KCoMnO4 (Pmmn)

The starting structure is that of NaCo2O4 (Pmmn), with the Co on one of its sites replaced by Mn, and Na replaced by K.

Method
VASP relaxed the atoms and the lattice in PBE+U, with PBE PAW potentials (O, K_sv, Mn_pv, Co), a 520 eV cutoff, Gaussian smearing of 0.05 eV, U = 3.9 eV on Mn d, U = 3.32 eV on Co d and 4×2×5 k-points along the computed cell's own vectors. r2SCAN was run once at that geometry, with no U, from the same starting spins. The spins are collinear and spin–orbit coupling is left out, so no moment has an orbital part. An atom's moment is the part within a sphere round it, so the atoms' moments needn't add up to the cell's. In a test, such moments on V to Ni lay typically 0.2 to 0.4 μB from measured ordered moments. In a test, a search of spin orders like the one below ended with antiparallel spins for three in four known antiferromagnets, and with parallel ones for seven in eight ferromagnets.

Computing times, on virtual CPUs of a shared server
Method | k-points | Work | Runs | Total CPU time
PBE+U (VASP) | 4×2×5 | 1 cell of 28 atoms, relaxed | 17 | 18 h
r2SCAN (VASP) | 4×2×5 | 1 cell of 28 atoms, fixed geometry | 1 | 2.4 h
A total includes any relaxation, mostly from another method's geometry, and further runs for band edges, spin states, other properties or references, whose cells and meshes can differ.

The PBE+U formation energy is against the pure elements, each relaxed by the same method but with no U on Mn or Co. It includes the fitted corrections of Wang et al. (2021) that the Materials Project uses: −0.687 eV for each O, −1.668 eV for each Mn and −1.638 eV for each Co. In a test on known compounds, such values lay typically 0.05 eV per atom from measured enthalpies, and over 0.18 in one case of ten. It doesn't show whether the crystal is stable against other compounds.

Structure
The crystal is orthorhombic, Pmmn (No. 59, origin choice 1), with a = 5.779 Å, b = 12.701 Å, c = 4.956 Å. These and the sites are of the conventional cell, and the computed one has 28 atoms.

Element | Site | Position | Spin moment in PBE+U (μB) | Spin moment in r2SCAN (μB)
O | 8g | 0.2492, 0.3286, 0.1663 | −0.04 | 0.00
O | 4e | 0, 0.3279, 0.6654 | −0.07 | −0.01
O | 4e | 0, 0.1707, 0.3342 | −0.07 | −0.02
K | 2a | 0, 0, 0.6474 | 0.00 | 0.00
K | 2b | 1/2, 0, 0.0372 | 0.00 | 0.00
Mn | 4d | 1/4, 1/4, 1/2 | 3.16 | 2.94
Co | 4e | 0, 0.2488, 0.0004 | 0.04 | 0.04

Results
Property | Method and value
Net spin moment of the 28-atom cell | PBE+U gives 12.00 μB, r2SCAN gives 12.00 μB
Formation energy | PBE+U gives −1.792 eV/atom
Volume | PBE+U gives 12.99 Å³ per atom

In PBE+U the state given has parallel spins, and a gap at the computed k-points. Its spins started with sizes of 5 μB on Mn and 0.6 μB on Co. The crystal was first relaxed from a start with parallel spins, and two other patterns of signs were then tried at that geometry. The first state is the one given. The nearest other had antiparallel spins that cancel, and lay within 1 meV per atom of Mn of it, above or below. So small a difference leaves the true order open. The same was done from high starting moments on Co, which ended 80 meV per atom higher, with up to 3.1 μB on Co. The relaxation kept the symmetry of the atoms and their starting spins. Any distortions of under 0.02 Å were then averaged out.